Crystal record: Cs5AuO2Te (P4/mmm)

This crystal was built from Cs5CuO2Te (P4/mmm) by replacing Cu by Au.

Our DFT code relaxed the cell in r2SCAN, with our DFT code's soft PAW datasets, plane waves to 500 eV, Gaussian smearing of 0.02 eV. That geometry also served for the hybrid HSE06 (VASP).

Computing times, on virtual CPUs of a shared AMD EPYC server
Method | k-points | One run
r2SCAN (our DFT code) | 4×4×3 | 42 s on 1 CPU
LAK (VASP) | 4×4×3 | not given
HSE06 (VASP) | 2×2×2 | not given
RS-DDH (our DFT code) | 2×2×2 | 52 s on 1 CPU
One run is the wall time to compute the 9-atom cell from scratch, at fixed geometry with those k-points, plus any analysis of its bands, orbitals and charges, which differs between methods. One run of RS-DDH (our DFT code) leaves out the run for its permittivity.

Spin-orbit coupling is left out of the properties listed below, though the crystal holds Te. For the thermal conductivity, force constants were fitted to randomly displaced supercells, with k-meshes of their own, for the phonons' Boltzmann equation with three-phonon, four-phonon and isotope scattering. The crystal is perfect, ordered and at its 0 K volume, and conduction and scattering by electrons are left out. With r2SCAN or PBEsol, half of about 90 measured crystals came within a fifth and nine in ten within a factor of 2, not counting the softest and most anharmonic, for which no value is given. Heat that tunnels between modes is added, by Wigner's formula. Where vibrations are sensitive to thermal motion, as here, PBEsol has typically come out a sixth too low.

{"space_group": "P4/mmm (No. 123)", "abc_angstrom": [5.988, 5.988, 9.798], "angles": [90, 90, 90], "sites": [["O", "2g", 0, 0, 0.2952], ["Au", "1b", 0, 0, 0.5], ["Te", "1c", 0.5, 0.5, 0], ["Cs", "1a", 0, 0, 0], ["Cs", "4i", 0, 0.5, 0.269]]}

At 0 K, r2SCAN finds no imaginary vibration at the zone centre.

Property | Method and value
Band gap (eV) | r2SCAN gives 1.39, HSE06 gives 2.20
Formation energy (eV/atom) | r2SCAN gives −1.193
Volume per atom (Å³) | r2SCAN gives 39.04
Mean lattice thermal conductivity at 300 K (W/(m K)) | r2SCAN gives 0.566

In r2SCAN the valence edge is mainly O p and Au d. The hybrid RS-DDH in our DFT code disagrees on the band gap, giving 3.20 eV. GAM in the program VASP disagrees on the volume per atom, giving 42.40 Å³.